Tetragonal SrPd2SiP from first principles

SrPd2SiP was derived from SrPd2GeP (I4mm) by replacing Ge by Si.

Method
Our DFT code relaxed the cell in r2SCAN, with our DFT code's soft PAW datasets, plane waves to 500 eV, Gaussian smearing of 0.1 eV. A copy was also relaxed with the hybrid HSE06 (our DFT code) and PBEsol (our DFT code).

Computing times, on virtual CPUs of a shared AMD EPYC server
Method | k-points | One run
r2SCAN (our DFT code) | 9×9×9 | 48 s on 1 CPU
PBEsol (our DFT code) | 9×9×9 | 32 s on 1 CPU
r2SCAN+SOC (our DFT code) | 9×9×9 | 2 min on 1 CPU
r2SCAN-L (VASP) | 9×9×9 | not given
HSE06 (our DFT code) | 7×7×7 | 80 s on 2 CPUs
One run is the wall time to compute the 5-atom cell from scratch, at fixed geometry with those k-points, plus any analysis of its bands, orbitals and charges, which differs between methods.

The formation energy's elemental references include orthorhombic P. HSE06 tends to make a metal's bands too wide and its moments too large, so a GGA is often nearer to measurement. The density of states is a broadened average over interpolated bands, and can be 20% or more from the value at the Fermi level itself.

Structure
The crystal is tetragonal (I4mm). Its primitive cell in JSON:
{"lattice_angstrom": [[-4.2599, 0.0, 0.0], [0.0, 4.2599, 0.0], [2.13, -2.13, -4.952]], "species": ["P", "Si", "Sr", "Pd", "Pd"], "fractional": [[0.3893, 0.3893, 0.7787], [0.6231, 0.6231, 0.2461], [0.998, 0.998, 0.996], [0.7494, 0.2494, 0.4987], [0.2494, 0.7494, 0.4987]]}

Stability
At 0 K, r2SCAN finds no imaginary vibration at the zone centre.

Properties
Formation energy (eV/atom): r2SCAN gives −0.875, HSE06 gives −0.916, PBEsol gives −0.880
Volume per atom (Å³): r2SCAN gives 17.97, HSE06 gives 17.86, PBEsol gives 17.50
Bulk modulus (GPa): HSE06 gives 110, PBEsol gives 115
Density of states at E_F (states/eV per atom): r2SCAN gives 0.41, HSE06 gives 0.33, PBEsol gives 0.44
Shear modulus (GPa): HSE06 gives 47, PBEsol gives 52
Debye temperature from elasticity (K): HSE06 gives 338, PBEsol gives 355

It has no band gap in r2SCAN, and the states at the Fermi level are mainly Pd d and Si p. It has none in HSE06 either.